Relaxed structures: TlCrOsO6

One point defect at a time was put into TlCrOsO6: Cr interstitial; Tl interstitial. The perfect cell has 27 atoms. Its lattice was held, and the atoms relaxed.

TlCrOsO6 (P312), spin-polarized, relaxed in optPBE-vdW (VASP):
{"group": "P312", "cell": {"a": 5.17, "c": 5.731}, "sites": [["Cr", "1f", "2/3", "1/3", 0.5], ["O", "6l", 0.0003, 0.3921, 0.3142], ["Os", "1d", "1/3", "2/3", 0.5], ["Tl", "1a", 0, 0, 0]]}

A neutral Cr interstitial in TlCrOsO6 (P312), 27-atom cell, spin-polarized, relaxed in PBEsol (our DFT code):
{"group": "R32", "cell": {"a": 8.807, "c": 16.866}, "sites": [["Cr", "3a", 0, 0, 0], ["Cr", "9d", 0, 0.3317, 0], ["O", "18f", 0.0649, 0.5258, 0.9315], ["O", "18f", 0.0862, 0.5475, 0.2773], ["O", "18f", 0.1072, 0.554, 0.6096], ["Os", "9d", 0, 0.6532, 0], ["Tl", "3b", 0, 0, 0.5], ["Tl", "6c", 0, 0, 0.1831]]}

A neutral Cr interstitial in TlCrOsO6 (P312), 27-atom cell, spin-polarized, relaxed in optPBE-vdW (VASP):
{"group": "R32", "cell": {"a": 8.955, "c": 17.193}, "sites": [["Cr", "3b", 0, 0, 0.5], ["Cr", "9e", 0, 0.326, 0.5], ["O", "18f", 0.0624, 0.5222, 0.4335], ["O", "18f", 0.084, 0.5475, 0.7775], ["O", "18f", 0.1095, 0.5552, 0.1091], ["Os", "9e", 0, 0.6525, 0.5], ["Tl", "3a", 0, 0, 0], ["Tl", "6c", 0, 0, 0.3162]]}

A neutral Tl interstitial in TlCrOsO6 (P312), 27-atom cell, spin-polarized, relaxed in PBEsol (our DFT code):
{"group": "R32", "cell": {"a": 8.807, "c": 16.866}, "sites": [["Cr", "9d", 0, 0.6661, 0], ["O", "18f", 0.0623, 0.8645, 0.9358], ["O", "18f", 0.0658, 0.8585, 0.2581], ["O", "18f", 0.0837, 0.8847, 0.6167], ["Os", "3a", 0, 0, 0], ["Os", "6c", 0, 0, 0.3142], ["Tl", "3b", 0, 0, 0.5], ["Tl", "9e", 0, 0.372, 0.5]]}

A neutral Tl interstitial in TlCrOsO6 (P312), 27-atom cell, spin-polarized, relaxed in optPBE-vdW (VASP):
{"group": "R32", "cell": {"a": 8.955, "c": 17.193}, "sites": [["Cr", "9d", 0, 0.6669, 0], ["O", "18f", 0.059, 0.8625, 0.9356], ["O", "18f", 0.0655, 0.8579, 0.2582], ["O", "18f", 0.0846, 0.8846, 0.6177], ["Os", "3a", 0, 0, 0], ["Os", "6c", 0, 0, 0.3137], ["Tl", "3b", 0, 0, 0.5], ["Tl", "9e", 0, 0.3737, 0.5]]}
